Relaxed structures: AlGe

In AlGe, every Al atom was replaced by Zn or Sn. Each began in the structure of AlGe, and the atoms and the lattice relaxed within its symmetry.

AlGe (P-1), relaxed in PBEsol (our DFT code):
{"group": "P-1", "cell": {"a": 4.241, "b": 4.251, "c": 5.723, "alpha": 69.6, "beta": 72.49, "gamma": 61.03}, "sites": [["Al", "2i", 0.2418, 0.1089, 0.3038], ["Ge", "2i", 0.0778, 0.2027, 0.7877]]}

AlGe (P-1), relaxed in r2SCAN (our DFT code):
{"group": "P-1", "cell": {"a": 4.242, "b": 4.25, "c": 5.828, "alpha": 69.38, "beta": 72.0, "gamma": 60.82}, "sites": [["Al", "2i", 0.2371, 0.1183, 0.3064], ["Ge", "2i", 0.0804, 0.1922, 0.7866]]}

AlGe (P-1), relaxed in LDA (SIESTA):
{"group": "P-1", "cell": {"a": 4.222, "b": 4.235, "c": 5.721, "alpha": 69.55, "beta": 72.43, "gamma": 60.97}, "sites": [["Al", "2i", 0.2394, 0.1119, 0.303], ["Ge", "2i", 0.0799, 0.2002, 0.7864]]}

ZnGe (C2/m), relaxed in PBEsol (our DFT code):
{"group": "C2/m", "cell": {"a": 8.023, "b": 3.814, "c": 5.362, "beta": 111.7}, "sites": [["Ge", "4i", 0.1692, 0.5, 0.833], ["Zn", "4i", 0.1619, 0.5, 0.3322]]}

ZnGe (started in C2/m), relaxed in r2SCAN (our DFT code) (doubtful: it relaxed to a cell whose proportions differ from the given one's by over 8%):
{"group": "P-1", "cell": {"a": 3.817, "b": 4.462, "c": 5.389, "alpha": 109.15, "beta": 90.01, "gamma": 115.32}, "sites": [["Ge", "2i", 0.1726, 0.8452, 0.8383], ["Zn", "2i", 0.1564, 0.8128, 0.3345]]}

ZnGe (started in C2/m), relaxed in LDA (SIESTA):
{"group": "P-1", "cell": {"a": 3.762, "b": 4.417, "c": 5.337, "alpha": 109.9, "beta": 90.04, "gamma": 115.18}, "sites": [["Ge", "2i", 0.167, 0.8342, 0.8306], ["Zn", "2i", 0.1633, 0.8265, 0.3336]]}

SnGe (C2/m), relaxed in PBEsol (our DFT code):
{"group": "C2/m", "cell": {"a": 6.151, "b": 5.568, "c": 5.979, "beta": 118.16}, "sites": [["Ge", "4i", 0.2235, 0, 0.1942], ["Sn", "4i", 0.2289, 0.5, 0.2913]]}

SnGe (started in C2/m), relaxed in r2SCAN (our DFT code) (doubtful: it relaxed to a cell whose proportions differ from the given one's by over 8%):
{"group": "P-1", "cell": {"a": 4.174, "b": 4.178, "c": 6.055, "alpha": 108.95, "beta": 107.21, "gamma": 95.71}, "sites": [["Ge", "2i", 0.0083, 0.7852, 0.7938], ["Sn", "2i", 0.4196, 0.2864, 0.706]]}

SnGe (started in C2/m), relaxed in LDA (SIESTA):
{"group": "P-1", "cell": {"a": 4.145, "b": 4.149, "c": 5.962, "alpha": 106.57, "beta": 109.96, "gamma": 95.43}, "sites": [["Ge", "2i", 0.0248, 0.7767, 0.8023], ["Sn", "2i", 0.4382, 0.2716, 0.7103]]}

ZnGe (P-1), held on the lattice of AlGe, relaxed in PBEsol (our DFT code):
{"group": "P-1", "cell": {"a": 4.241, "b": 4.251, "c": 5.723, "alpha": 69.6, "beta": 72.49, "gamma": 61.02}, "sites": [["Ge", "2i", 0.1508, 0.1526, 0.7975], ["Zn", "2i", 0.1729, 0.1575, 0.3028]]}

ZnGe (P-1), held on the lattice of AlGe, relaxed in r2SCAN (our DFT code):
{"group": "P-1", "cell": {"a": 4.242, "b": 4.25, "c": 5.828, "alpha": 69.37, "beta": 71.99, "gamma": 60.84}, "sites": [["Ge", "2i", 0.121, 0.144, 0.7953], ["Zn", "2i", 0.1977, 0.1592, 0.3178]]}

ZnGe (P-1), held on the lattice of AlGe, relaxed in LDA (SIESTA):
{"group": "P-1", "cell": {"a": 4.222, "b": 4.235, "c": 5.72, "alpha": 69.56, "beta": 72.44, "gamma": 60.97}, "sites": [["Ge", "2i", 0.1564, 0.1495, 0.7977], ["Zn", "2i", 0.1661, 0.1601, 0.3052]]}
